Relaxed structures: NiSe2

Biaxial strain was applied to NiSe2 in the (111) plane. Positive strain is tensile. The atoms and the rest of the lattice relaxed, so that the only stress is the imposed one.

NiSe2 (Pa-3), -3% biaxial strain in the (111) plane, relaxed in PBEsol (VASP):
{"group": "R-3", "cell": {"a": 8.004, "c": 10.396}, "sites": [["Ni", "3a", 0, 0, 0], ["Ni", "9e", 0, 0.5, 0], ["Se", "6c", 0, 0, 0.3737], ["Se", "18f", 0.0045, 0.7527, 0.1254]]}

NiSe2 (Pa-3), -1.5% biaxial strain in the (111) plane, relaxed in PBEsol (VASP):
{"group": "R-3", "cell": {"a": 8.127, "c": 10.241}, "sites": [["Ni", "3a", 0, 0, 0], ["Ni", "9e", 0, 0.5, 0], ["Se", "6c", 0, 0, 0.3736], ["Se", "18f", 0.0031, 0.7518, 0.1251]]}

NiSe2 (Pa-3), +1.5% biaxial strain in the (111) plane, relaxed in PBEsol (VASP):
{"group": "R-3", "cell": {"a": 8.375, "c": 9.968}, "sites": [["Ni", "3a", 0, 0, 0], ["Ni", "9e", 0, 0.5, 0], ["Se", "6c", 0, 0, 0.3739], ["Se", "18f", 0.0002, 0.2504, 0.124]]}

NiSe2 (Pa-3), +3% biaxial strain in the (111) plane, relaxed in PBEsol (VASP):
{"group": "R-3", "cell": {"a": 8.499, "c": 9.842}, "sites": [["Ni", "3a", 0, 0, 0], ["Ni", "9e", 0, 0.5, 0], ["Se", "6c", 0, 0, 0.3743], ["Se", "18f", 0.0015, 0.7502, 0.8766]]}

NiSe2 (Pa-3), +3% biaxial strain in the (111) plane, other dimensions held, relaxed in PBEsol (VASP):
{"group": "R-3", "cell": {"a": 8.499, "c": 10.106}, "sites": [["Ni", "3a", 0, 0, 0], ["Ni", "9e", 0, 0.5, 0], ["Se", "6c", 0, 0, 0.3765], ["Se", "18f", 0.003, 0.7513, 0.875]]}
